Relaxed structures: CsInZrF6

In CsInZrF6, every In atom was replaced by Na, K, Au or Tl. Each began in the structure of CsInZrF6, and the atoms and the lattice relaxed within its symmetry.

CsInZrF6 (C2), relaxed in BEEF-vdW (VASP):
{"group": "C2", "cell": {"a": 6.756, "b": 11.791, "c": 5.604, "beta": 90.02}, "sites": [["Cs", "2a", 0, 0.0004, 0], ["F", "4c", 0.1191, 0.5414, 0.2947], ["F", "4c", 0.1285, 0.7907, 0.2959], ["F", "4c", 0.2464, 0.1702, 0.3003], ["In", "2b", 0, 0.3334, 0.5], ["Zr", "2b", 0, 0.6671, 0.5]]}

CsInZrF6 (C2), relaxed in r2SCAN (our DFT code) (doubtful: it relaxed to a cell whose proportions differ from the given one's by over 8%):
{"group": "C2", "cell": {"a": 6.116, "b": 12.283, "c": 5.58, "beta": 91.93}, "sites": [["Cs", "2a", 0, 0.9933, 0], ["F", "4c", 0.1005, 0.5515, 0.2737], ["F", "4c", 0.1183, 0.7854, 0.291], ["F", "4c", 0.1994, 0.1721, 0.3308], ["In", "2b", 0, 0.3297, 0.5], ["Zr", "2b", 0, 0.6647, 0.5]]}

CsInZrF6 (C2), relaxed in optB88-vdW (CP2K) (doubtful: it relaxed to a cell whose proportions differ from the given one's by over 8%):
{"group": "C2", "cell": {"a": 6.866, "b": 11.282, "c": 5.326, "beta": 90.99}, "sites": [["Cs", "2a", 0, 0.9962, 0], ["F", "4c", 0.1256, 0.4656, 0.7054], ["F", "4c", 0.1392, 0.2045, 0.7063], ["F", "4c", 0.2366, 0.3287, 0.2762], ["In", "2b", 0, 0.6688, 0.5], ["Zr", "2b", 0, 0.3318, 0.5]]}

CsNaZrF6 (started in P312), relaxed in BEEF-vdW (VASP):
{"group": "C2", "cell": {"a": 6.007, "b": 10.405, "c": 6.341, "beta": 90.02}, "sites": [["Cs", "2a", 0, 0.9994, 0], ["F", "4c", 0.1113, 0.4807, 0.6834], ["F", "4c", 0.1666, 0.2032, 0.6835], ["F", "4c", 0.2225, 0.8142, 0.6835], ["Na", "2b", 0, 0.666, 0.5], ["Zr", "2b", 0, 0.3327, 0.5]]}

CsNaZrF6 (P312), relaxed in r2SCAN (our DFT code):
{"group": "P312", "cell": {"a": 5.883, "c": 6.26}, "sites": [["Cs", "1a", 0, 0, 0], ["F", "6l", 0.0345, 0.4045, 0.3167], ["Na", "1f", "2/3", "1/3", 0.5], ["Zr", "1d", "1/3", "2/3", 0.5]]}

CsKZrF6 (started in P312), relaxed in BEEF-vdW (VASP):
{"group": "C2", "cell": {"a": 6.608, "b": 11.44, "c": 5.781, "beta": 90.0}, "sites": [["Cs", "2a", 0, 0.9994, 0], ["F", "4c", 0.1193, 0.4637, 0.6978], ["F", "4c", 0.137, 0.2076, 0.6979], ["F", "4c", 0.2441, 0.8268, 0.6982], ["K", "2b", 0, 0.6661, 0.5], ["Zr", "2b", 0, 0.3327, 0.5]]}

CsAuZrF6 (C2), unstable to distortion according to a learned potential, relaxed in BEEF-vdW (VASP) (doubtful: it relaxed to a cell whose proportions differ from the given one's by over 8%):
{"group": "C2", "cell": {"a": 6.61, "b": 11.062, "c": 5.755, "beta": 93.73}, "sites": [["Au", "2b", 0, 0.6587, 0.5], ["Cs", "2a", 0, 0.9777, 0], ["F", "4c", 0.0838, 0.4728, 0.7196], ["F", "4c", 0.1023, 0.2099, 0.7387], ["F", "4c", 0.2147, 0.8312, 0.6245], ["Zr", "2b", 0, 0.3302, 0.5]]}

CsAuZrF6 (C2), unstable to distortion according to a learned potential, relaxed in r2SCAN (our DFT code):
{"group": "C2", "cell": {"a": 6.245, "b": 10.875, "c": 5.846, "beta": 92.4}, "sites": [["Au", "2b", 0, 0.6559, 0.5], ["Cs", "2a", 0, 0.9822, 0], ["F", "4c", 0.0821, 0.4734, 0.7119], ["F", "4c", 0.105, 0.2095, 0.7337], ["F", "4c", 0.2019, 0.8306, 0.6269], ["Zr", "2b", 0, 0.3292, 0.5]]}

CsTlZrF6 (P312), relaxed in PBEsol (our DFT code) (doubtful):
{"group": "P312", "cell": {"a": 6.57, "c": 5.72}, "sites": [["Cs", "1a", 0, 0, 0], ["F", "6l", 0.079, 0.4132, 0.3017], ["Tl", "1f", "2/3", "1/3", 0.5], ["Zr", "1d", "1/3", "2/3", 0.5]]}

CsTlZrF6 (started in P312), relaxed in BEEF-vdW (VASP):
{"group": "C2", "cell": {"a": 6.837, "b": 11.849, "c": 5.542, "beta": 90.01}, "sites": [["Cs", "2a", 0, 0.9994, 0], ["F", "4c", 0.1215, 0.4576, 0.7059], ["F", "4c", 0.1264, 0.2094, 0.7058], ["F", "4c", 0.2485, 0.3311, 0.2947], ["Tl", "2b", 0, 0.666, 0.5], ["Zr", "2b", 0, 0.3327, 0.5]]}

CsAuZrF6 (C2), held on the lattice of CsInZrF6, relaxed in PBEsol (our DFT code) (doubtful):
{"group": "C2", "cell": {"a": 6.503, "b": 11.3, "c": 5.763, "beta": 90.04}, "sites": [["Au", "2b", 0, 0.3462, 0.5], ["Cs", "2a", 0, 0.0086, 0], ["F", "4c", 0.0837, 0.5265, 0.2992], ["F", "4c", 0.0842, 0.7839, 0.2598], ["F", "4c", 0.2053, 0.1802, 0.3785], ["Zr", "2b", 0, 0.6697, 0.5]]}

CsAuZrF6 (C2), held on the lattice of CsInZrF6, relaxed in BEEF-vdW (VASP):
{"group": "C2", "cell": {"a": 6.752, "b": 11.812, "c": 5.595, "beta": 90.06}, "sites": [["Au", "2b", 0, 0.3464, 0.5], ["Cs", "2a", 0, 0.0114, 0], ["F", "4c", 0.0824, 0.5303, 0.2878], ["F", "4c", 0.0919, 0.7819, 0.2596], ["F", "4c", 0.2147, 0.1777, 0.3654], ["Zr", "2b", 0, 0.668, 0.5]]}

CsAuZrF6 (C2), held on the lattice of CsInZrF6, relaxed in r2SCAN (our DFT code) (doubtful: a control may not isolate what it is meant to, or may not be quite as described):
{"group": "C2", "cell": {"a": 6.537, "b": 11.552, "c": 5.614, "beta": 90.14}, "sites": [["Au", "2b", 0, 0.3471, 0.5], ["Cs", "2a", 0, 0.0093, 0], ["F", "4c", 0.0786, 0.528, 0.292], ["F", "4c", 0.0882, 0.7824, 0.2578], ["F", "4c", 0.2058, 0.18, 0.3764], ["Zr", "2b", 0, 0.6686, 0.5]]}
